Relaxed structures: SnGe2Se6

In SnGe2Se6, a fraction x of the Ge atoms was replaced by Si. Every composition used one cell of 18 atoms with 4 of these sites, and the atoms and the lattice relaxed.

SnGe2Se6 (C2/c), relaxed in PBEsol (VASP):
{"group": "C2/c", "cell": {"a": 13.283, "b": 13.309, "c": 6.134, "beta": 113.72}, "sites": [["Ge", "8f", 0.2056, 0.4191, 0.8273], ["Se", "8f", 0.1053, 0.0751, 0.1082], ["Se", "8f", 0.126, 0.2768, 0.5827], ["Se", "8f", 0.1393, 0.4238, 0.1311], ["Sn", "4e", 0, 0.1916, 0.75]]}

Sn2SiGe3Se12 (P1), relaxed in PBEsol (VASP):
18
Lattice="6.647 -6.6691 0.0208 6.6297 6.6522 0.0662 -2.5429 0.0221 5.5601" pbc="T T T"
Se 1.103 -1.008 0.588
Se 8.187 -2.957 0.663
Se 8.163 0.943 0.781
Ge 3.447 -1.098 0.985
Sn 6.006 -4.063 1.435
Si 8.544 -1.048 1.878
Se 3.858 0.988 2.086
Se 10.803 -0.972 2.234
Se 3.891 -2.985 2.371
Se 6.791 2.984 3.271
Se -0.144 0.997 3.38
Se 6.965 -1.004 3.509
Ge 2.198 1.068 3.763
Sn 4.699 4.113 4.201
Ge 7.272 1.092 4.644
Se 2.555 -1.035 4.859
Se 9.622 1.086 5.019
Se 2.643 2.946 5.157

SnSiGeSe6 (C2), relaxed in PBEsol (VASP):
{"group": "C2", "cell": {"a": 13.265, "b": 13.333, "c": 6.093, "beta": 114.61}, "sites": [["Ge", "4c", 0.2062, 0.4199, 0.5744], ["Se", "4c", 0.1045, 0.92, 0.3603], ["Se", "4c", 0.1096, 0.0736, 0.8578], ["Se", "4c", 0.1213, 0.2792, 0.3246], ["Se", "4c", 0.137, 0.722, 0.8543], ["Se", "4c", 0.1399, 0.4305, 0.8802], ["Se", "4c", 0.1449, 0.5777, 0.3709], ["Si", "4c", 0.2077, 0.5799, 0.0765], ["Sn", "2a", 0, 0.8016, 0], ["Sn", "2b", 0, 0.1926, 0.5]]}

SnSiGeSe6 (C2), relaxed in r2SCAN (VASP):
{"group": "C2", "cell": {"a": 13.504, "b": 13.644, "c": 6.212, "beta": 115.7}, "sites": [["Ge", "4c", 0.21, 0.4203, 0.5788], ["Se", "4c", 0.1043, 0.9124, 0.3544], ["Se", "4c", 0.1091, 0.0812, 0.8507], ["Se", "4c", 0.1213, 0.2828, 0.3366], ["Se", "4c", 0.1347, 0.7179, 0.862], ["Se", "4c", 0.1478, 0.4346, 0.8799], ["Se", "4c", 0.1517, 0.5731, 0.37], ["Si", "4c", 0.2112, 0.5801, 0.0803], ["Sn", "2a", 0, 0.796, 0], ["Sn", "2b", 0, 0.199, 0.5]]}

Sn2Si3GeSe12 (P1), relaxed in PBEsol (VASP):
18
Lattice="6.6276 -6.666 0.0089 6.6367 6.6747 -0.014 -2.5792 -0.0114 5.4956" pbc="T T T"
Se 8.066 -2.951 0.386
Se 1.178 -1.038 0.625
Se 8.235 1.02 0.645
Si 3.432 -1.039 0.98
Sn 5.988 -4.052 1.364
Ge 8.552 -1.078 1.773
Se 3.721 0.97 2.092
Se 3.856 -2.921 2.216
Se 10.891 -1.06 2.159
Se 6.873 2.923 3.27
Se -0.126 1.042 3.36
Se 6.884 -0.955 3.455
Si 2.131 1.061 3.725
Sn 4.728 4.013 4.134
Si 7.258 1.051 4.529
Se 2.45 -0.938 4.847
Se 9.507 0.973 4.908
Se 2.542 2.954 4.947

Sn2Si3GeSe12 (P1), relaxed in r2SCAN (VASP):
18
Lattice="6.7369 -6.8086 -0.0471 6.7433 6.8144 -0.0655 -2.6657 -0.0091 5.5823" pbc="T T T"
Se 8.161 -2.963 0.392
Se 1.197 -1.157 0.581
Se 8.466 0.99 0.587
Si 3.436 -1.064 0.943
Sn 6.071 -4.06 1.33
Ge 8.713 -1.094 1.749
Se 11.039 -1.189 2.124
Se 3.671 0.93 2.09
Se 3.943 -2.927 2.172
Se 6.914 2.936 3.299
Se 7.069 -0.919 3.44
Se -0.147 1.157 3.356
Si 2.094 1.08 3.729
Sn 4.767 4.023 4.143
Si 7.38 1.077 4.543
Se 2.348 -0.905 4.886
Se 9.619 1.1 4.92
Se 2.587 2.956 4.943

SnSi2Se6 (C2/c), relaxed in HSE06 (VASP):
{"group": "C2/c", "cell": {"a": 13.473, "b": 13.649, "c": 6.195, "beta": 116.35}, "sites": [["Se", "8f", 0.1062, 0.0874, 0.0986], ["Se", "8f", 0.1287, 0.2877, 0.6032], ["Se", "8f", 0.1565, 0.4328, 0.1238], ["Si", "8f", 0.2142, 0.4216, 0.8309], ["Sn", "4e", 0, 0.2072, 0.75]]}

SnSi2Se6 (C2/c), relaxed in PBEsol (VASP):
{"group": "C2/c", "cell": {"a": 13.258, "b": 13.352, "c": 6.046, "beta": 115.62}, "sites": [["Se", "8f", 0.1087, 0.0782, 0.1101], ["Se", "8f", 0.1307, 0.281, 0.5916], ["Se", "8f", 0.1453, 0.4284, 0.1177], ["Si", "8f", 0.208, 0.4211, 0.8209], ["Sn", "4e", 0, 0.1997, 0.75]]}

SnSi2Se6 (C2/c), relaxed in r2SCAN (VASP):
{"group": "C2/c", "cell": {"a": 13.453, "b": 13.609, "c": 6.159, "beta": 116.26}, "sites": [["Se", "8f", 0.1077, 0.0851, 0.1037], ["Se", "8f", 0.1295, 0.2849, 0.5996], ["Se", "8f", 0.1525, 0.4323, 0.1176], ["Si", "8f", 0.2118, 0.4211, 0.8245], ["Sn", "4e", 0, 0.2049, 0.75]]}
